Relaxed structures: Y4HfZrSi2O14

In Y4HfZrSi2O14, every Y atom was replaced by Sc or In. Each began in the structure of Y4HfZrSi2O14, and the atoms and the lattice relaxed within its symmetry.

Y4HfZrSi2O14 (Cm), relaxed in LDA (GPAW):
{"group": "Cm", "cell": {"a": 11.181, "b": 9.021, "c": 6.754, "beta": 115.74}, "sites": [["Hf", "2a", 0.2053, 0, 0.95], ["O", "2a", 0.161, 0.5, 0.0839], ["O", "2a", 0.1621, 0, 0.5866], ["O", "2a", 0.2305, 0, 0.2559], ["O", "2a", 0.2321, 0.5, 0.7575], ["O", "2a", 0.3885, 0.5, 0.4937], ["O", "2a", 0.389, 0, 0.9957], ["O", "4b", 0.1033, 0.1816, 0.8532], ["O", "4b", 0.1037, 0.3188, 0.3536], ["O", "4b", 0.3848, 0.1495, 0.6188], ["O", "4b", 0.3849, 0.3503, 0.1198], ["Si", "2a", 0.2914, 0, 0.5241], ["Si", "2a", 0.2916, 0.5, 0.0256], ["Y", "4b", 0.4972, 0.3017, 0.4959], ["Y", "4b", 0.4974, 0.198, 0.9963], ["Zr", "2a", 0.2058, 0.5, 0.4518]]}

In4HfZrSi2O14 (Cm), held on the lattice of Y4HfZrSi2O14, relaxed in LDA (GPAW):
{"group": "Cm", "cell": {"a": 11.182, "b": 9.022, "c": 6.754, "beta": 115.73}, "sites": [["Hf", "2a", 0.2038, 0, 0.9492], ["In", "4b", 0.4955, 0.3054, 0.4931], ["In", "4b", 0.4963, 0.194, 0.9937], ["O", "2a", 0.1658, 0.5, 0.0888], ["O", "2a", 0.1672, 0, 0.5921], ["O", "2a", 0.2369, 0, 0.2574], ["O", "2a", 0.2385, 0.5, 0.7592], ["O", "2a", 0.3908, 0.5, 0.4905], ["O", "2a", 0.3913, 0, 0.9926], ["O", "4b", 0.0941, 0.1804, 0.8533], ["O", "4b", 0.0946, 0.3197, 0.3542], ["O", "4b", 0.3872, 0.153, 0.6188], ["O", "4b", 0.3873, 0.3467, 0.1197], ["Si", "2a", 0.2957, 0, 0.5253], ["Si", "2a", 0.2961, 0.5, 0.0272], ["Zr", "2a", 0.204, 0.5, 0.4519]]}
